Relaxed structures: TiSi2C3

One point defect at a time was put into TiSi2C3: C-on-Si antisite; Ti vacancy; F interstitial. The perfect cell has 54 atoms. Its lattice was held, and the atoms relaxed.

A neutral C-on-Si antisite in TiSi2C3 (I-4m2), 54-atom cell, relaxed in PBE:
{"group": "Imm2", "cell": {"a": 9.494, "b": 9.494, "c": 13.674}, "sites": [["C", "2a", 0, 0, 0.3324], ["C", "2a", 0, 0, 0.674], ["C", "2a", 0, 0, 0.9902], ["C", "2b", 0, 0.5, 0.2574], ["C", "4c", 0.1418, 0.5, 0.1869], ["C", "4c", 0.1663, 0.5, 0.833], ["C", "4c", 0.1676, 0.5, 0.4913], ["C", "4d", 0, 0.3326, 0.9917], ["C", "4d", 0, 0.3333, 0.6758], ["C", "4d", 0, 0.3519, 0.3271], ["C", "8e", 0.1663, 0.1666, 0.8331], ["C", "8e", 0.167, 0.168, 0.1756], ["C", "8e", 0.1672, 0.1676, 0.4892], ["Si", "2b", 0, 0.5, 0.9141], ["Si", "4c", 0.1668, 0, 0.4125], ["Si", "4c", 0.1719, 0, 0.7538], ["Si", "4d", 0, 0.1666, 0.9135], ["Si", "4d", 0, 0.1729, 0.252], ["Si", "8e", 0.1658, 0.3363, 0.4117], ["Si", "8e", 0.1662, 0.3332, 0.753], ["Ti", "2b", 0, 0.5, 0.5835], ["Ti", "4c", 0.166, 0, 0.0831], ["Ti", "4d", 0, 0.1676, 0.5813], ["Ti", "8e", 0.1656, 0.3365, 0.086]]}

A neutral Ti vacancy in TiSi2C3 (I-4m2), 54-atom cell, spin-polarized, relaxed in PBE:
{"group": "I-4m2", "cell": {"a": 9.494, "c": 13.674}, "sites": [["C", "2a", 0, 0, 0], ["C", "4e", 0, 0, 0.3402], ["C", "8g", 0.1659, 0.1659, 0.5], ["C", "8i", 0, 0.3272, 0.647], ["C", "8i", 0, 0.3318, 0.0028], ["C", "8i", 0, 0.3327, 0.342], ["C", "16j", 0.1661, 0.1677, 0.8433], ["Si", "4f", 0, 0.5, 0.0815], ["Si", "8i", 0, 0.1654, 0.0813], ["Si", "8i", 0, 0.1656, 0.4187], ["Si", "16j", 0.1639, 0.3323, 0.9222], ["Ti", "8h", 0.1676, 0.3324, 0.25], ["Ti", "8i", 0, 0.1738, 0.751]]}
